Crystal record: Al3B3N3Sb2P (P31m)

This crystal was built from AlBNP (P3m1; itself made from BN by substitution) by replacing 66.7% of the P by Sb in an ordered pattern.

Method
Structure relaxed by r2SCAN in the program VASP. Also run on that structure: the hybrid HSE06 (VASP). Relaxed separately: PBEsol (GPAW) and the machine-learned potential MACE-MPA-0.

Computing times, on virtual CPUs of a shared AMD EPYC server
Method | k-points | One run
r2SCAN (VASP) | 6×6×6 | not given
r2SCAN (GPAW) | 6×6×6 | 5.8 min on 8 CPUs
PBEsol (GPAW) | 6×6×6 | 9.2 min on 2 CPUs
HSE06 (VASP) | 6×6×6 | not given
MACE-MPA-0 | n/a | under 1 s on 1 CPU
One run is the wall time to compute the 12-atom cell from scratch, at fixed geometry with those k-points, plus any analysis of its bands, orbitals and charges, which differs between methods. HSE06 (VASP) takes its exact exchange from every second k-point along each axis.

Spin-orbit coupling is left out of the properties listed below, though the crystal holds Sb. The formation energy's elemental references include orthorhombic P.

Structure
The crystal is trigonal (P31m). Its primitive cell in extended XYZ format, in Å:
12
Lattice="0 0 -5.6056 0 -5.7466 0 -4.9767 2.8733 0" pbc="T T T"
B -0.146 -2 -3.176
B -3.172 -2 -3.176
B -1.659 -4.621 -3.176
N -0.045 -1.941 -4.775
N -3.273 -1.941 -4.775
N -1.659 -4.737 -4.775
Al 0 0 -5.126
Al -3.318 0 -5.126
Al -1.659 -2.873 -5.426
Sb 0 0 -2.164
Sb -3.318 0 -2.164
P -1.659 -2.873 -2.388

Al has 3 N at 1.97 Å; B has 1 N at 1.60, 1 P at 1.92 and 2 Sb at 2.25 Å.

Properties
Method | Band gap (eV) | Formation energy (eV/atom) | Volume per atom (Å³) | Bulk modulus (GPa)
r2SCAN | 0.00 | −0.477 | 13.36 | n/a
HSE06 | 0.34 | n/a | n/a | n/a
PBEsol | 0.00 | −0.411 | 13.27 | n/a
MACE-MPA-0 | n/a | −0.408 | 13.81 | 92

It has no band gap in r2SCAN.

Stability
At 0 K, MACE-MPA-0 finds no imaginary vibration at the zone centre.